Relaxed structures: AgCu8

Biaxial strain was applied to AgCu8 in the (001) plane. Positive strain is tensile. The atoms and the rest of the lattice relaxed, so that the only stress is the imposed one.

AgCu8 (I4/mmm), relaxed in BEEF-vdW (VASP):
{"group": "I4/mmm", "cell": {"a": 2.707, "c": 32.029}, "sites": [["Ag", "2a", 0, 0, 0], ["Cu", "4e", 0, 0, 0.117], ["Cu", "4e", 0, 0, 0.2234], ["Cu", "4e", 0, 0, 0.3298], ["Cu", "4e", 0, 0, 0.4361]]}

AgCu8 (I4/mmm), relaxed in HSE06 (our DFT code):
{"group": "I4/mmm", "cell": {"a": 2.63, "c": 32.957}, "sites": [["Ag", "2a", 0, 0, 0], ["Cu", "4e", 0, 0, 0.1161], ["Cu", "4e", 0, 0, 0.2231], ["Cu", "4e", 0, 0, 0.3305], ["Cu", "4e", 0, 0, 0.4374]]}

AgCu8 (I4/mmm), relaxed in HSEsol (our DFT code):
{"group": "I4/mmm", "cell": {"a": 2.601, "c": 32.255}, "sites": [["Ag", "2a", 0, 0, 0], ["Cu", "4e", 0, 0, 0.1162], ["Cu", "4e", 0, 0, 0.2232], ["Cu", "4e", 0, 0, 0.3304], ["Cu", "4e", 0, 0, 0.4373]]}

AgCu8 (I4/mmm), +0.8% biaxial strain in the (001) plane, relaxed in r2SCAN (our DFT code):
{"group": "I4/mmm", "cell": {"a": 2.666, "c": 30.835}, "sites": [["Ag", "2a", 0, 0, 0], ["Cu", "4e", 0, 0, 0.1173], ["Cu", "4e", 0, 0, 0.2234], ["Cu", "4e", 0, 0, 0.3297], ["Cu", "4e", 0, 0, 0.4358]]}

AgCu8 (I4/mmm), +0.8% biaxial strain in the (001) plane, relaxed in PBEsol (our DFT code):
{"group": "I4/mmm", "cell": {"a": 2.643, "c": 30.887}, "sites": [["Ag", "2a", 0, 0, 0], ["Cu", "4e", 0, 0, 0.1168], ["Cu", "4e", 0, 0, 0.2233], ["Cu", "4e", 0, 0, 0.3299], ["Cu", "4e", 0, 0, 0.4364]]}

AgCu8 (I4/mmm), +0.8% biaxial strain in the (001) plane, relaxed in BEEF-vdW (VASP):
{"group": "I4/mmm", "cell": {"a": 2.728, "c": 31.659}, "sites": [["Ag", "2a", 0, 0, 0], ["Cu", "4e", 0, 0, 0.1172], ["Cu", "4e", 0, 0, 0.2234], ["Cu", "4e", 0, 0, 0.3297], ["Cu", "4e", 0, 0, 0.4359]]}

AgCu8 (I4/mmm), +0.8% biaxial strain in the (001) plane, relaxed in HSE06 (our DFT code):
{"group": "I4/mmm", "cell": {"a": 2.649, "c": 32.575}, "sites": [["Ag", "2a", 0, 0, 0], ["Cu", "4e", 0, 0, 0.1163], ["Cu", "4e", 0, 0, 0.2232], ["Cu", "4e", 0, 0, 0.3303], ["Cu", "4e", 0, 0, 0.4371]]}

AgCu8 (I4/mmm), +0.8% biaxial strain in the (001) plane, relaxed in HSEsol (our DFT code):
{"group": "I4/mmm", "cell": {"a": 2.622, "c": 31.839}, "sites": [["Ag", "2a", 0, 0, 0], ["Cu", "4e", 0, 0, 0.1165], ["Cu", "4e", 0, 0, 0.2232], ["Cu", "4e", 0, 0, 0.3302], ["Cu", "4e", 0, 0, 0.437]]}

AgCu8 (I4/mmm), +1.6% biaxial strain in the (001) plane, relaxed in r2SCAN (our DFT code):
{"group": "I4/mmm", "cell": {"a": 2.687, "c": 30.443}, "sites": [["Ag", "2a", 0, 0, 0], ["Cu", "4e", 0, 0, 0.1174], ["Cu", "4e", 0, 0, 0.2235], ["Cu", "4e", 0, 0, 0.3296], ["Cu", "4e", 0, 0, 0.4356]]}

AgCu8 (I4/mmm), +1.6% biaxial strain in the (001) plane, relaxed in PBEsol (our DFT code):
{"group": "I4/mmm", "cell": {"a": 2.664, "c": 30.51}, "sites": [["Ag", "2a", 0, 0, 0], ["Cu", "4e", 0, 0, 0.1169], ["Cu", "4e", 0, 0, 0.2234], ["Cu", "4e", 0, 0, 0.3299], ["Cu", "4e", 0, 0, 0.4363]]}

AgCu8 (I4/mmm), +1.6% biaxial strain in the (001) plane, relaxed in BEEF-vdW (VASP):
{"group": "I4/mmm", "cell": {"a": 2.75, "c": 31.293}, "sites": [["Ag", "2a", 0, 0, 0], ["Cu", "4e", 0, 0, 0.1172], ["Cu", "4e", 0, 0, 0.2234], ["Cu", "4e", 0, 0, 0.3297], ["Cu", "4e", 0, 0, 0.4358]]}

AgCu8 (I4/mmm), +1.6% biaxial strain in the (001) plane, relaxed in HSE06 (our DFT code):
{"group": "I4/mmm", "cell": {"a": 2.67, "c": 32.109}, "sites": [["Ag", "2a", 0, 0, 0], ["Cu", "4e", 0, 0, 0.1167], ["Cu", "4e", 0, 0, 0.2233], ["Cu", "4e", 0, 0, 0.33], ["Cu", "4e", 0, 0, 0.4368]]}

AgCu8 (I4/mmm), +1.6% biaxial strain in the (001) plane, relaxed in HSEsol (our DFT code):
{"group": "I4/mmm", "cell": {"a": 2.643, "c": 31.405}, "sites": [["Ag", "2a", 0, 0, 0], ["Cu", "4e", 0, 0, 0.1168], ["Cu", "4e", 0, 0, 0.2233], ["Cu", "4e", 0, 0, 0.3299], ["Cu", "4e", 0, 0, 0.4367]]}

AgCu8 (I4/mmm), +2.4% biaxial strain in the (001) plane, relaxed in r2SCAN (our DFT code):
{"group": "I4/mmm", "cell": {"a": 2.708, "c": 29.987}, "sites": [["Ag", "2a", 0, 0, 0], ["Cu", "4e", 0, 0, 0.1175], ["Cu", "4e", 0, 0, 0.2235], ["Cu", "4e", 0, 0, 0.3295], ["Cu", "4e", 0, 0, 0.4354]]}

AgCu8 (I4/mmm), +2.4% biaxial strain in the (001) plane, relaxed in PBEsol (our DFT code):
{"group": "I4/mmm", "cell": {"a": 2.685, "c": 30.077}, "sites": [["Ag", "2a", 0, 0, 0], ["Cu", "4e", 0, 0, 0.117], ["Cu", "4e", 0, 0, 0.2234], ["Cu", "4e", 0, 0, 0.3298], ["Cu", "4e", 0, 0, 0.4361]]}

AgCu8 (I4/mmm), +2.4% biaxial strain in the (001) plane, relaxed in BEEF-vdW (VASP):
{"group": "I4/mmm", "cell": {"a": 2.772, "c": 30.852}, "sites": [["Ag", "2a", 0, 0, 0], ["Cu", "4e", 0, 0, 0.1173], ["Cu", "4e", 0, 0, 0.2234], ["Cu", "4e", 0, 0, 0.3297], ["Cu", "4e", 0, 0, 0.4357]]}

AgCu8 (I4/mmm), +2.4% biaxial strain in the (001) plane, relaxed in HSE06 (our DFT code):
{"group": "I4/mmm", "cell": {"a": 2.692, "c": 31.645}, "sites": [["Ag", "2a", 0, 0, 0], ["Cu", "4e", 0, 0, 0.1171], ["Cu", "4e", 0, 0, 0.2234], ["Cu", "4e", 0, 0, 0.3297], ["Cu", "4e", 0, 0, 0.4364]]}

AgCu8 (I4/mmm), +2.4% biaxial strain in the (001) plane, relaxed in HSEsol (our DFT code):
{"group": "I4/mmm", "cell": {"a": 2.663, "c": 30.932}, "sites": [["Ag", "2a", 0, 0, 0], ["Cu", "4e", 0, 0, 0.1172], ["Cu", "4e", 0, 0, 0.2234], ["Cu", "4e", 0, 0, 0.3297], ["Cu", "4e", 0, 0, 0.4364]]}

AgCu8 (I4/mmm), +2.4% biaxial strain in the (001) plane, other dimensions held, relaxed in r2SCAN (our DFT code):
{"group": "I4/mmm", "cell": {"a": 2.708, "c": 31.208}, "sites": [["Ag", "2a", 0, 0, 0], ["Cu", "4e", 0, 0, 0.1176], ["Cu", "4e", 0, 0, 0.2235], ["Cu", "4e", 0, 0, 0.3295], ["Cu", "4e", 0, 0, 0.4353]]}

AgCu8 (I4/mmm), +2.4% biaxial strain in the (001) plane, other dimensions held, relaxed in PBEsol (our DFT code):
{"group": "I4/mmm", "cell": {"a": 2.685, "c": 31.285}, "sites": [["Ag", "2a", 0, 0, 0], ["Cu", "4e", 0, 0, 0.117], ["Cu", "4e", 0, 0, 0.2234], ["Cu", "4e", 0, 0, 0.3298], ["Cu", "4e", 0, 0, 0.4361]]}

AgCu8 (I4/mmm), +2.4% biaxial strain in the (001) plane, other dimensions held, relaxed in BEEF-vdW (VASP):
{"group": "I4/mmm", "cell": {"a": 2.772, "c": 32.027}, "sites": [["Ag", "2a", 0, 0, 0], ["Cu", "4e", 0, 0, 0.1175], ["Cu", "4e", 0, 0, 0.2235], ["Cu", "4e", 0, 0, 0.3295], ["Cu", "4e", 0, 0, 0.4355]]}

AgCu8 (I4/mmm), +2.4% biaxial strain in the (001) plane, other dimensions held, relaxed in HSE06 (our DFT code):
{"group": "I4/mmm", "cell": {"a": 2.692, "c": 33.017}, "sites": [["Ag", "2a", 0, 0, 0], ["Cu", "4e", 0, 0, 0.1166], ["Cu", "4e", 0, 0, 0.2232], ["Cu", "4e", 0, 0, 0.3301], ["Cu", "4e", 0, 0, 0.4368]]}

AgCu8 (I4/mmm), +2.4% biaxial strain in the (001) plane, other dimensions held, relaxed in HSEsol (our DFT code):
{"group": "I4/mmm", "cell": {"a": 2.663, "c": 32.256}, "sites": [["Ag", "2a", 0, 0, 0], ["Cu", "4e", 0, 0, 0.1167], ["Cu", "4e", 0, 0, 0.2233], ["Cu", "4e", 0, 0, 0.33], ["Cu", "4e", 0, 0, 0.4368]]}
